Computed properties of RbKO8Br2 (R3m)

RbKO8Br2 was modelled from RbNaO8Cl2 (R3m; itself made from RbO4Cl by substitution) by replacing Cl by Br, then replacing Na by K.

Method
PBE+D3(BJ): plane-wave DFT (VASP), gave the structure
HSE06@PBE: hybrid DFT (GPAW), at the PBE+D3(BJ) geometry

Computing times, on virtual CPUs of a shared server
Method | k-points | One run
PBE+D3(BJ) (VASP) | 6×6×6 | not given
HSE06@PBE (GPAW) | 3×3×3 | 6.9 min on 4 CPUs
One run is the wall time to compute the 12-atom cell from scratch, at fixed geometry with those k-points, plus any analysis of its bands, orbitals and charges, which differs between methods.

An atom moved by 0.9 Å as the cell relaxed, so its bonds may not be those that it was built with. A machine-learned potential finds that this structure, once disturbed, distorts and gains at least 39 meV per atom. The formation energy's elemental references include the Br2 molecule.

Properties
Property | Method and value
Band gap (eV) | PBE+D3(BJ) gives 2.82, HSE06@PBE gives 4.95
Formation energy (eV/atom) | PBE+D3(BJ) gives −0.436
Volume per atom (Å³) | PBE+D3(BJ) gives 20.67
Harmonic-mean electron mass (m_e) | PBE+D3(BJ) gives 0.634

In PBE+D3(BJ) the gap is direct; the valence edge is mainly O p; the conduction edge is mainly O p and Br s. In Quantum ESPRESSO, PBE+D3(BJ) gives a formation energy of −0.370 eV/atom. Local-orbital LDA in the program SIESTA disagrees on the volume per atom, giving 17.81 Å³.

Structure
The crystal is trigonal (R3m). Its primitive cell in extended XYZ format, in Å:
12
Lattice="-2.7983 4.8467 0 2.7983 4.8467 0 -2.7983 -1.6156 -9.1446" pbc="T T T"
O 0 3.231 -3.906
O 0 4.788 -1.7
O -1.348 2.453 -1.7
O -1.45 7.3 -1.7
O -2.798 4.847 -8.544
O -2.798 6.406 -6.345
O -4.148 4.067 -6.345
O -1.448 4.067 -6.345
K 0 3.231 -9.13
Br 0 3.231 -2.252
Br -2.798 4.847 -6.894
Rb -2.798 1.616 -4.577